Relaxed structures: Si2GeSn

Films of Si2GeSn with (11-20) faces were cut to different thicknesses. Hydrogen caps every broken bond. The in-plane lattice was held at the bulk's, and all atoms relaxed.

The (11-20) surface of Si2GeSn (P3m1), 4.0 Å film, hydrogen-capped, relaxed in PBEsol:
16
Lattice="6.7446 0 0 0 7.0051 0 0 0 17.7863" pbc="T T F"
H 0.005 2.123 6.42
H 0.133 4.966 6.633
H 3.139 1.734 6.745
H 3.515 5.268 6.727
Sn 6.289 1.204 7.807
Ge 0.565 5.819 7.851
Si 3.71 1.108 7.992
Si 2.956 5.885 7.983
Si 2.956 2.383 9.804
Si 3.71 4.611 9.794
Ge 0.565 2.316 9.935
Sn 6.289 4.706 9.979
H 3.139 5.236 11.042
H 3.515 1.766 11.059
H 0.133 1.464 11.153
H 0.005 5.625 11.366

The (11-20) surface of Si2GeSn (P3m1), 6.1 Å film, hydrogen-capped, relaxed in PBEsol:
20
Lattice="6.7446 0 0 0 7.0051 0 0 0 19.8085" pbc="T T F"
H 6.687 2.155 6.384
H 0.202 4.952 6.548
H 3.097 1.717 6.804
H 3.567 5.285 6.799
Sn 6.275 1.193 7.761
Ge 0.572 5.818 7.778
Si 2.959 5.879 8.044
Si 3.696 1.12 8.054
Ge 0.543 2.287 9.904
Si 2.952 2.367 9.904
Si 3.693 4.636 9.904
Sn 6.299 4.697 9.904
Si 3.696 1.12 11.755
Si 2.959 5.879 11.764
Sn 6.275 1.193 12.048
Ge 0.572 5.818 12.03
H 3.097 1.717 13.005
H 3.567 5.285 13.01
H 0.202 4.952 13.26
H 6.687 2.155 13.424

The (11-20) surface of Si2GeSn (P3m1), 8.1 Å film, hydrogen-capped, relaxed in PBEsol:
24
Lattice="6.7446 0 0 0 7.0051 0 0 0 21.8307" pbc="T T F"
H 6.633 2.14 6.304
H 0.252 4.942 6.51
H 3.065 1.725 6.866
H 3.599 5.283 6.861
Sn 6.274 1.191 7.705
Ge 0.577 5.822 7.744
Si 3.705 1.125 8.095
Si 2.956 5.884 8.087
Ge 0.551 2.3 9.835
Sn 6.29 4.694 9.862
Si 2.963 2.36 9.959
Si 3.681 4.652 9.964
Si 3.681 1.15 11.867
Si 2.963 5.862 11.871
Sn 6.29 1.192 11.968
Ge 0.551 5.802 11.996
Si 2.956 2.381 13.743
Si 3.705 4.628 13.735
Ge 0.577 2.319 14.087
Sn 6.274 4.693 14.126
H 3.599 1.781 14.969
H 3.065 5.228 14.965
H 0.252 1.44 15.321
H 6.633 5.643 15.526
